Relaxed structures: Al2SiO5

In Al2SiO5, one Al atom in 8 (site 4 of 4) was replaced by Ag, Pt or Bi. All runs used one cell of 32 atoms, in which the atoms and the lattice relaxed.

Al2SiO5 (P-1), relaxed in vdW-DF3-opt1 (Quantum ESPRESSO):
{"group": "P-1", "cell": {"a": 5.597, "b": 7.151, "c": 7.887, "alpha": 105.99, "beta": 90.05, "gamma": 101.1}, "sites": [["Al", "2i", 0.0418, 0.6747, 0.2959], ["Al", "2i", 0.14, 0.0995, 0.3862], ["Al", "2i", 0.3352, 0.8881, 0.0827], ["Al", "2i", 0.4505, 0.297, 0.6987], ["O", "2i", 0.0347, 0.7073, 0.0535], ["O", "2i", 0.0702, 0.7165, 0.554], ["O", "2i", 0.1395, 0.121, 0.6311], ["O", "2i", 0.1654, 0.1072, 0.1517], ["O", "2i", 0.2562, 0.4993, 0.7264], ["O", "2i", 0.2563, 0.5014, 0.2325], ["O", "2i", 0.3196, 0.878, 0.3157], ["O", "2i", 0.3712, 0.8921, 0.8531], ["O", "2i", 0.4371, 0.2845, 0.9359], ["O", "2i", 0.4534, 0.2758, 0.4546], ["Si", "2i", 0.2069, 0.2965, 0.0649], ["Si", "2i", 0.3111, 0.7089, 0.6682]]}

Al2SiO5 (P-1), relaxed in PBE0 (our DFT code):
{"group": "P-1", "cell": {"a": 5.571, "b": 7.124, "c": 7.847, "alpha": 73.99, "beta": 89.94, "gamma": 78.87}, "sites": [["Al", "2i", 0.042, 0.3245, 0.296], ["Al", "2i", 0.1405, 0.9004, 0.3865], ["Al", "2i", 0.3356, 0.1114, 0.0831], ["Al", "2i", 0.4504, 0.7029, 0.6988], ["O", "2i", 0.0341, 0.2905, 0.0535], ["O", "2i", 0.0718, 0.2816, 0.555], ["O", "2i", 0.139, 0.8782, 0.6304], ["O", "2i", 0.1675, 0.891, 0.1528], ["O", "2i", 0.2554, 0.5011, 0.7241], ["O", "2i", 0.2558, 0.4981, 0.2302], ["O", "2i", 0.3189, 0.1226, 0.3147], ["O", "2i", 0.3715, 0.11, 0.8533], ["O", "2i", 0.4347, 0.7173, 0.9349], ["O", "2i", 0.4551, 0.7255, 0.4547], ["Si", "2i", 0.2066, 0.7038, 0.0648], ["Si", "2i", 0.3108, 0.2911, 0.6683]]}

Ag substituting for Al (site 4 of 4) in Al2SiO5 (P-1), 1 in 8, spin-polarized, relaxed in HSE06 (our DFT code):
32
Lattice="5.665 0.0126 0.0475 1.4114 7.0661 0.0201 0.0735 2.237 7.635" pbc="T T T"
O 0.613 2.143 0.452
O 3.628 2.149 0.533
Si 2.186 5.14 0.561
Al 2.083 0.98 0.654
O 2.201 6.662 1.186
O 4.858 6.655 1.162
O 2.153 4.03 1.782
O 4.957 4.15 2.158
Al 3.546 2.787 2.322
Al 0.717 2.947 2.26
O 1.995 1.581 2.399
Si 4.91 5.756 2.537
O 5.061 1.733 2.858
Al 2.029 7.235 2.931
O 3.528 6.099 3.328
O 6.219 6.115 3.436
O 0.847 3.182 4.24
O 3.484 3.158 4.19
Al 5.03 2.143 4.712
O 1.963 7.637 4.743
Si 2.183 3.497 5.121
O 5.257 7.808 5.343
Al 6.433 6.365 5.423
Ag 3.595 6.511 5.378
O 2.065 5.081 5.529
O 5.132 5.221 5.982
O 2.337 2.686 6.542
O 4.937 2.692 6.515
Al 5.154 8.351 7.086
Si 5.023 4.169 7.23
O 6.627 7.172 7.293
O 3.647 7.213 7.356

Ag substituting for Al (site 4 of 4) in Al2SiO5 (P-1), 1 in 8, spin-polarized, relaxed in PBEsol (our DFT code):
32
Lattice="5.6744 0.0179 0.0448 1.4204 7.0916 0.0204 0.0718 2.2458 7.654" pbc="T T T"
O 0.621 2.16 0.456
O 3.627 2.166 0.527
Si 2.198 5.16 0.563
Al 2.089 0.985 0.653
O 2.204 6.697 1.182
O 4.876 6.694 1.163
O 2.161 4.049 1.796
O 4.964 4.167 2.155
Al 3.552 2.803 2.325
Al 0.721 2.961 2.264
O 2.004 1.587 2.41
Si 4.918 5.781 2.542
O 5.068 1.742 2.858
Al 2.034 7.267 2.939
O 3.518 6.113 3.327
O 6.236 6.138 3.446
O 0.846 3.197 4.239
O 3.495 3.183 4.198
Al 5.037 2.167 4.721
O 1.966 7.672 4.766
Si 2.184 3.508 5.135
O 5.285 7.846 5.339
Al 6.447 6.392 5.433
Ag 3.602 6.537 5.393
O 2.052 5.09 5.568
O 5.145 5.235 5.977
O 4.955 2.703 6.533
O 2.342 2.68 6.557
Al 5.17 8.384 7.098
Si 5.032 4.19 7.245
O 6.639 7.196 7.309
O 3.676 7.235 7.389

Ag substituting for Al (site 4 of 4) in Al2SiO5 (P-1), 1 in 8, spin-polarized, relaxed in r2SCAN (our DFT code):
32
Lattice="5.6682 0.0136 0.0468 1.4135 7.0718 0.0195 0.073 2.2383 7.6397" pbc="T T T"
O 0.617 2.149 0.451
O 3.628 2.156 0.528
Si 2.19 5.143 0.564
Al 2.085 0.982 0.652
O 2.199 6.671 1.183
O 4.866 6.666 1.163
O 2.154 4.036 1.789
O 4.96 4.154 2.153
Al 3.548 2.791 2.322
Al 0.718 2.951 2.261
O 1.999 1.582 2.402
Si 4.912 5.76 2.537
O 5.062 1.734 2.855
Al 2.029 7.241 2.931
O 3.52 6.095 3.317
O 6.221 6.117 3.439
O 0.846 3.188 4.239
O 3.488 3.167 4.193
Al 5.032 2.149 4.715
O 1.958 7.651 4.743
Si 2.183 3.497 5.124
O 5.267 7.821 5.344
Al 6.437 6.37 5.424
Ag 3.597 6.516 5.382
O 2.058 5.078 5.54
O 5.141 5.218 5.981
O 2.336 2.681 6.545
O 4.944 2.692 6.523
Al 5.161 8.357 7.091
Si 5.027 4.173 7.234
O 6.634 7.174 7.297
O 3.66 7.217 7.376

Ag substituting for Al (site 4 of 4) in Al2SiO5 (P-1), 1 in 8, spin-polarized, relaxed in r2SCAN+rVV10 (our DFT code):
32
Lattice="5.6547 0.0124 0.0435 1.4087 7.0532 0.0182 0.0681 2.232 7.6206" pbc="T T T"
O 0.618 2.15 0.45
O 3.613 2.154 0.52
Al 2.08 0.98 0.649
Si 2.183 5.128 0.56
O 2.188 6.657 1.174
O 4.856 6.654 1.158
O 2.147 4.028 1.789
O 4.945 4.141 2.138
Al 3.537 2.784 2.315
Al 0.714 2.945 2.255
O 1.994 1.575 2.401
Si 4.898 5.744 2.529
O 5.045 1.724 2.841
Al 2.021 7.224 2.923
O 3.504 6.072 3.307
O 6.208 6.095 3.432
O 0.838 3.186 4.223
O 3.482 3.166 4.181
Al 5.018 2.143 4.7
O 1.953 7.637 4.733
Si 2.175 3.488 5.11
O 5.246 7.801 5.32
Al 6.418 6.353 5.407
Ag 3.584 6.497 5.367
O 2.051 5.065 5.537
O 5.123 5.197 5.952
O 2.324 2.665 6.526
O 4.933 2.679 6.506
Al 5.141 8.334 7.069
Si 5.01 4.162 7.212
O 6.608 7.147 7.272
O 3.65 7.19 7.359

Pt substituting for Al (site 4 of 4) in Al2SiO5 (P-1), 1 in 8, spin-polarized, relaxed in HSE06 (our DFT code):
32
Lattice="5.6911 0.0568 0.0444 1.4733 7.0936 0.0413 0.0868 2.266 7.5914" pbc="T T T"
O 0.625 2.162 0.446
O 3.655 2.184 0.538
Al 2.103 1 0.649
Si 2.24 5.165 0.562
O 2.286 6.681 1.199
O 4.907 6.691 1.174
O 2.2 4.052 1.779
O 5.012 4.205 2.16
Al 3.581 2.818 2.318
Al 0.746 2.958 2.25
O 2.018 1.591 2.385
Si 4.983 5.805 2.556
O 5.109 1.778 2.843
Al 2.089 7.269 2.926
O 3.612 6.132 3.397
O 6.302 6.192 3.426
O 0.868 3.175 4.208
O 3.508 3.215 4.161
Al 5.071 2.21 4.69
O 2.09 7.641 4.742
Si 2.197 3.527 5.091
O 5.415 7.944 5.315
Al 6.509 6.462 5.405
Pt 3.643 6.579 5.367
O 2.023 5.075 5.523
O 5.138 5.375 5.966
O 2.383 2.711 6.511
O 4.993 2.8 6.477
Al 5.244 8.458 7.042
Si 5.064 4.269 7.189
O 3.699 7.267 7.262
O 6.706 7.274 7.277

Pt substituting for Al (site 4 of 4) in Al2SiO5 (P-1), 1 in 8, spin-polarized, relaxed in PBEsol (our DFT code):
32
Lattice="5.6982 0.0546 0.0405 1.4722 7.1094 0.0385 0.0806 2.2692 7.6122" pbc="T T T"
O 0.628 2.177 0.447
O 3.648 2.192 0.532
Al 2.104 1.002 0.647
Si 2.243 5.174 0.559
O 2.28 6.703 1.191
O 4.914 6.713 1.175
O 2.2 4.064 1.79
O 5.009 4.209 2.154
Al 3.582 2.823 2.322
Al 0.743 2.969 2.253
O 2.021 1.593 2.396
Si 4.981 5.816 2.561
O 5.109 1.776 2.843
Al 2.087 7.287 2.93
O 3.594 6.137 3.399
O 6.31 6.197 3.436
O 0.864 3.193 4.212
O 3.519 3.228 4.17
Al 5.077 2.217 4.7
O 2.086 7.669 4.755
Si 2.199 3.532 5.105
O 5.41 7.958 5.316
Al 6.512 6.472 5.415
Pt 3.641 6.59 5.378
O 2.023 5.084 5.557
O 5.137 5.375 5.964
O 2.379 2.701 6.526
O 5 2.792 6.495
Al 5.24 8.467 7.056
Si 5.061 4.275 7.204
O 3.713 7.27 7.287
O 6.702 7.275 7.285

Pt substituting for Al (site 4 of 4) in Al2SiO5 (P-1), 1 in 8, spin-polarized, relaxed in r2SCAN (our DFT code):
32
Lattice="5.6929 0.0562 0.0437 1.473 7.0963 0.04 0.0856 2.2657 7.5972" pbc="T T T"
O 0.627 2.167 0.446
O 3.653 2.189 0.533
Al 2.104 1.001 0.648
Si 2.241 5.166 0.563
O 2.281 6.687 1.194
O 4.913 6.698 1.175
O 2.199 4.056 1.785
O 5.012 4.205 2.154
Al 3.581 2.819 2.319
Al 0.746 2.961 2.251
O 2.02 1.591 2.389
Si 4.982 5.805 2.556
O 5.108 1.776 2.841
Al 2.086 7.271 2.925
O 3.6 6.127 3.386
O 6.302 6.189 3.43
O 0.867 3.181 4.208
O 3.512 3.222 4.165
Al 5.072 2.214 4.693
O 2.084 7.65 4.744
Si 2.196 3.526 5.095
O 5.417 7.948 5.316
Al 6.51 6.462 5.408
Pt 3.643 6.579 5.37
O 2.017 5.072 5.534
O 5.144 5.367 5.965
O 2.381 2.705 6.514
O 4.998 2.795 6.485
Al 5.245 8.457 7.047
Si 5.066 4.269 7.194
O 3.71 7.266 7.281
O 6.708 7.27 7.28

Pt substituting for Al (site 4 of 4) in Al2SiO5 (P-1), 1 in 8, spin-polarized, relaxed in r2SCAN+rVV10 (our DFT code):
32
Lattice="5.6782 0.0547 0.0409 1.4675 7.0772 0.0381 0.0812 2.2585 7.5796" pbc="T T T"
O 0.628 2.168 0.445
O 3.637 2.187 0.525
Al 2.099 0.999 0.645
Si 2.234 5.15 0.559
O 2.269 6.673 1.185
O 4.902 6.685 1.17
O 2.191 4.048 1.786
O 4.994 4.191 2.139
Al 0.741 2.955 2.245
Al 3.57 2.81 2.312
O 2.016 1.584 2.388
Si 4.967 5.788 2.547
O 5.09 1.765 2.828
Al 2.078 7.253 2.917
O 3.582 6.104 3.374
O 6.286 6.165 3.423
O 0.859 3.179 4.193
O 3.506 3.22 4.155
Al 5.058 2.206 4.68
O 2.075 7.638 4.734
Si 2.189 3.516 5.082
O 5.394 7.926 5.294
Al 6.489 6.443 5.392
Pt 3.629 6.56 5.354
O 2.01 5.058 5.534
O 5.126 5.344 5.939
O 2.368 2.688 6.497
O 4.986 2.78 6.471
Al 5.225 8.431 7.027
Si 5.048 4.255 7.174
O 3.7 7.239 7.266
O 6.682 7.24 7.257

Pt substituting for Al (site 4 of 4) in Al2SiO5 (P-1), 1 in 8, spin-polarized, relaxed in PBE0 (our DFT code):
32
Lattice="5.6915 0.057 0.0445 1.4736 7.0925 0.0416 0.087 2.266 7.5903" pbc="T T T"
O 0.625 2.163 0.445
O 3.655 2.185 0.538
Al 2.103 1.001 0.648
Si 2.241 5.164 0.562
O 2.286 6.681 1.199
O 4.908 6.691 1.175
O 2.2 4.052 1.779
Al 0.746 2.958 2.25
O 5.013 4.204 2.159
Al 3.582 2.817 2.318
O 2.018 1.591 2.384
Si 4.984 5.804 2.556
O 5.109 1.778 2.842
Al 2.089 7.268 2.926
O 3.612 6.131 3.397
O 6.302 6.191 3.426
O 0.868 3.174 4.208
O 3.509 3.215 4.16
Al 5.071 2.21 4.69
O 2.091 7.64 4.741
Si 2.197 3.526 5.09
O 5.417 7.944 5.316
Al 6.51 6.461 5.405
Pt 3.644 6.578 5.366
O 2.023 5.073 5.523
O 5.138 5.375 5.965
O 2.383 2.71 6.51
O 4.994 2.8 6.476
Al 5.245 8.456 7.042
Si 5.065 4.27 7.188
O 3.699 7.266 7.261
O 6.707 7.273 7.277
